Relaxed structures: WMoRuNi

A uniaxial stress strained WMoRuNi along [010]. Positive strain is tensile. Indices refer to the conventional cell of the ordered crystal (Pmm2). The atoms and the rest of the lattice relaxed, so that the only stress is the imposed one.

WMoRuNi (Pmm2), relaxed in AM05 (SIESTA):
{"group": "Pmm2", "cell": {"a": 2.735, "b": 4.3, "c": 4.654}, "sites": [["Mo", "1b", 0, 0.5, 0.8161], ["Ni", "1c", 0.5, 0, 0.6781], ["Ru", "1d", 0.5, 0.5, 0.334], ["W", "1a", 0, 0, 0.1718]]}

WMoRuNi (Pmm2), -1.6% uniaxial strain along [010], relaxed in r2SCAN (VASP):
{"group": "Pmm2", "cell": {"a": 2.773, "b": 4.253, "c": 4.703}, "sites": [["Mo", "1b", 0, 0.5, 0.8145], ["Ni", "1c", 0.5, 0, 0.6789], ["Ru", "1d", 0.5, 0.5, 0.3347], ["W", "1a", 0, 0, 0.1719]]}

WMoRuNi (Pmm2), -1.6% uniaxial strain along [010], relaxed in PBEsol (VASP):
{"group": "Pmm2", "cell": {"a": 2.756, "b": 4.235, "c": 4.676}, "sites": [["Mo", "1b", 0, 0.5, 0.815], ["Ni", "1c", 0.5, 0, 0.6785], ["Ru", "1d", 0.5, 0.5, 0.3345], ["W", "1a", 0, 0, 0.172]]}

WMoRuNi (Pmm2), -1.6% uniaxial strain along [010], relaxed in AM05 (SIESTA):
{"group": "Pmm2", "cell": {"a": 2.751, "b": 4.231, "c": 4.673}, "sites": [["Mo", "1b", 0, 0.5, 0.8153], ["Ni", "1c", 0.5, 0, 0.6787], ["Ru", "1d", 0.5, 0.5, 0.3342], ["W", "1a", 0, 0, 0.1718]]}

WMoRuNi (Pmm2), -0.8% uniaxial strain along [010], relaxed in r2SCAN (VASP):
{"group": "Pmm2", "cell": {"a": 2.763, "b": 4.288, "c": 4.694}, "sites": [["Mo", "1b", 0, 0.5, 0.8151], ["Ni", "1c", 0.5, 0, 0.6784], ["Ru", "1d", 0.5, 0.5, 0.3347], ["W", "1a", 0, 0, 0.1718]]}

WMoRuNi (Pmm2), -0.8% uniaxial strain along [010], relaxed in PBEsol (VASP):
{"group": "Pmm2", "cell": {"a": 2.746, "b": 4.27, "c": 4.667}, "sites": [["Mo", "1b", 0, 0.5, 0.8155], ["Ni", "1c", 0.5, 0, 0.6781], ["Ru", "1d", 0.5, 0.5, 0.3344], ["W", "1a", 0, 0, 0.172]]}

WMoRuNi (Pmm2), -0.8% uniaxial strain along [010], relaxed in AM05 (SIESTA):
{"group": "Pmm2", "cell": {"a": 2.743, "b": 4.265, "c": 4.664}, "sites": [["Mo", "1b", 0, 0.5, 0.8157], ["Ni", "1c", 0.5, 0, 0.6784], ["Ru", "1d", 0.5, 0.5, 0.3341], ["W", "1a", 0, 0, 0.1718]]}

WMoRuNi (Pmm2), +0.8% uniaxial strain along [010], relaxed in r2SCAN (VASP):
{"group": "Pmm2", "cell": {"a": 2.747, "b": 4.357, "c": 4.674}, "sites": [["Mo", "1b", 0, 0.5, 0.816], ["Ni", "1c", 0.5, 0, 0.6778], ["Ru", "1d", 0.5, 0.5, 0.3345], ["W", "1a", 0, 0, 0.1718]]}

WMoRuNi (Pmm2), +0.8% uniaxial strain along [010], relaxed in PBEsol (VASP):
{"group": "Pmm2", "cell": {"a": 2.731, "b": 4.338, "c": 4.646}, "sites": [["Mo", "1b", 0, 0.5, 0.8163], ["Ni", "1c", 0.5, 0, 0.6777], ["Ru", "1d", 0.5, 0.5, 0.334], ["W", "1a", 0, 0, 0.172]]}

WMoRuNi (Pmm2), +0.8% uniaxial strain along [010], relaxed in AM05 (SIESTA):
{"group": "Pmm2", "cell": {"a": 2.729, "b": 4.334, "c": 4.644}, "sites": [["Mo", "1b", 0, 0.5, 0.8164], ["Ni", "1c", 0.5, 0, 0.6778], ["Ru", "1d", 0.5, 0.5, 0.3337], ["W", "1a", 0, 0, 0.1721]]}

WMoRuNi (Pmm2), +1.6% uniaxial strain along [010], relaxed in r2SCAN (VASP):
{"group": "Pmm2", "cell": {"a": 2.74, "b": 4.391, "c": 4.664}, "sites": [["Mo", "1b", 0, 0.5, 0.8163], ["Ni", "1c", 0.5, 0, 0.6776], ["Ru", "1d", 0.5, 0.5, 0.3341], ["W", "1a", 0, 0, 0.172]]}

WMoRuNi (Pmm2), +1.6% uniaxial strain along [010], relaxed in PBEsol (VASP):
{"group": "Pmm2", "cell": {"a": 2.725, "b": 4.373, "c": 4.637}, "sites": [["Mo", "1b", 0, 0.5, 0.8166], ["Ni", "1c", 0.5, 0, 0.6775], ["Ru", "1d", 0.5, 0.5, 0.3337], ["W", "1a", 0, 0, 0.1722]]}

WMoRuNi (Pmm2), +1.6% uniaxial strain along [010], relaxed in AM05 (SIESTA):
{"group": "Pmm2", "cell": {"a": 2.723, "b": 4.369, "c": 4.633}, "sites": [["Mo", "1b", 0, 0.5, 0.8168], ["Ni", "1c", 0.5, 0, 0.6776], ["Ru", "1d", 0.5, 0.5, 0.3333], ["W", "1a", 0, 0, 0.1723]]}

WMoRuNi (Pmm2), +1.6% uniaxial strain along [010], other dimensions held, relaxed in r2SCAN (VASP):
{"group": "Pmm2", "cell": {"a": 2.754, "b": 4.391, "c": 4.684}, "sites": [["Mo", "1b", 0, 0.5, 0.8159], ["Ni", "1c", 0.5, 0, 0.678], ["Ru", "1d", 0.5, 0.5, 0.3342], ["W", "1a", 0, 0, 0.1719]]}

WMoRuNi (Pmm2), +1.6% uniaxial strain along [010], other dimensions held, relaxed in PBEsol (VASP):
{"group": "Pmm2", "cell": {"a": 2.738, "b": 4.373, "c": 4.657}, "sites": [["Mo", "1b", 0, 0.5, 0.8164], ["Ni", "1c", 0.5, 0, 0.6779], ["Ru", "1d", 0.5, 0.5, 0.3337], ["W", "1a", 0, 0, 0.1721]]}

WMoRuNi (Pmm2), +1.6% uniaxial strain along [010], other dimensions held, relaxed in AM05 (SIESTA):
{"group": "Pmm2", "cell": {"a": 2.735, "b": 4.369, "c": 4.654}, "sites": [["Mo", "1b", 0, 0.5, 0.8165], ["Ni", "1c", 0.5, 0, 0.6781], ["Ru", "1d", 0.5, 0.5, 0.3333], ["W", "1a", 0, 0, 0.1721]]}
